Relaxed structures: MoRu5

In MoRu5, every Ru atom was replaced by Cu, Rh or Pt. Each began in the structure of MoRu5, and the atoms and the lattice relaxed within its symmetry.

MoRu5 (Cm), relaxed in LDA (Quantum ESPRESSO):
{"group": "Cm", "cell": {"a": 9.708, "b": 2.691, "c": 6.328, "beta": 103.64}, "sites": [["Mo", "2a", 0.1389, 0.5, 0.0261], ["Ru", "2a", 0.0266, 0, 0.3071], ["Ru", "2a", 0.1938, 0.5, 0.6379], ["Ru", "2a", 0.3071, 0, 0.3635], ["Ru", "2a", 0.3629, 0, 0.9724], ["Ru", "2a", 0.4708, 0.5, 0.693]]}

MoRu5 (Cm), relaxed in r2SCAN (GPAW):
{"group": "Cm", "cell": {"a": 9.822, "b": 2.725, "c": 6.405, "beta": 103.59}, "sites": [["Mo", "2a", 0.1389, 0.5, 0.0258], ["Ru", "2a", 0.0265, 0, 0.307], ["Ru", "2a", 0.1937, 0.5, 0.6379], ["Ru", "2a", 0.307, 0, 0.3634], ["Ru", "2a", 0.363, 0, 0.9725], ["Ru", "2a", 0.4709, 0.5, 0.6934]]}

MoRu5 (Cm), relaxed in PBEsol (CP2K):
{"group": "Cm", "cell": {"a": 9.814, "b": 2.718, "c": 6.396, "beta": 103.65}, "sites": [["Mo", "2a", 0.1389, 0.5, 0.026], ["Ru", "2a", 0.0265, 0, 0.3073], ["Ru", "2a", 0.1938, 0.5, 0.6378], ["Ru", "2a", 0.3071, 0, 0.3635], ["Ru", "2a", 0.3631, 0, 0.9723], ["Ru", "2a", 0.4707, 0.5, 0.6929]]}

MoCu5 (Cm), relaxed in r2SCAN (GPAW):
{"group": "Cm", "cell": {"a": 9.896, "b": 2.529, "c": 6.189, "beta": 106.02}, "sites": [["Cu", "2a", 0.0178, 0, 0.307], ["Cu", "2a", 0.1919, 0.5, 0.6304], ["Cu", "2a", 0.3088, 0, 0.3764], ["Cu", "2a", 0.3649, 0, 0.9634], ["Cu", "2a", 0.4723, 0.5, 0.6893], ["Mo", "2a", 0.1443, 0.5, 0.0334]]}

MoRh5 (Cm), relaxed in LDA (Quantum ESPRESSO):
{"group": "Cm", "cell": {"a": 9.833, "b": 2.691, "c": 6.324, "beta": 104.2}, "sites": [["Mo", "2a", 0.1392, 0.5, 0.0268], ["Rh", "2a", 0.0291, 0, 0.3033], ["Rh", "2a", 0.1932, 0.5, 0.6389], ["Rh", "2a", 0.3036, 0, 0.3577], ["Rh", "2a", 0.3599, 0, 0.9725], ["Rh", "2a", 0.475, 0.5, 0.7008]]}

MoRh5 (Cm), relaxed in PBEsol (CP2K):
{"group": "Cm", "cell": {"a": 9.931, "b": 2.72, "c": 6.397, "beta": 104.13}, "sites": [["Mo", "2a", 0.1392, 0.5, 0.0267], ["Rh", "2a", 0.0289, 0, 0.304], ["Rh", "2a", 0.1932, 0.5, 0.6388], ["Rh", "2a", 0.3037, 0, 0.3578], ["Rh", "2a", 0.3604, 0, 0.9725], ["Rh", "2a", 0.4747, 0.5, 0.7002]]}

MoPt5 (Cm), relaxed in LDA (Quantum ESPRESSO):
{"group": "Cm", "cell": {"a": 10.264, "b": 2.753, "c": 6.497, "beta": 105.66}, "sites": [["Mo", "2a", 0.1404, 0.5, 0.0283], ["Pt", "2a", 0.0317, 0, 0.2981], ["Pt", "2a", 0.1912, 0.5, 0.6408], ["Pt", "2a", 0.3042, 0, 0.3566], ["Pt", "2a", 0.3568, 0, 0.9709], ["Pt", "2a", 0.4757, 0.5, 0.7053]]}

MoPt5 (Cm), relaxed in PBEsol (CP2K):
{"group": "Cm", "cell": {"a": 10.36, "b": 2.775, "c": 6.569, "beta": 105.64}, "sites": [["Mo", "2a", 0.1402, 0.5, 0.0282], ["Pt", "2a", 0.0315, 0, 0.2989], ["Pt", "2a", 0.1915, 0.5, 0.6408], ["Pt", "2a", 0.3041, 0, 0.3565], ["Pt", "2a", 0.3572, 0, 0.971], ["Pt", "2a", 0.4754, 0.5, 0.7045]]}

MoCu5 (Cm), held on the lattice of MoRu5, relaxed in LDA (Quantum ESPRESSO):
{"group": "Cm", "cell": {"a": 9.708, "b": 2.691, "c": 6.328, "beta": 103.64}, "sites": [["Cu", "2a", 0.0181, 0, 0.3043], ["Cu", "2a", 0.192, 0.5, 0.6329], ["Cu", "2a", 0.3061, 0, 0.3738], ["Cu", "2a", 0.3647, 0, 0.9623], ["Cu", "2a", 0.4742, 0.5, 0.6933], ["Mo", "2a", 0.1449, 0.5, 0.0335]]}
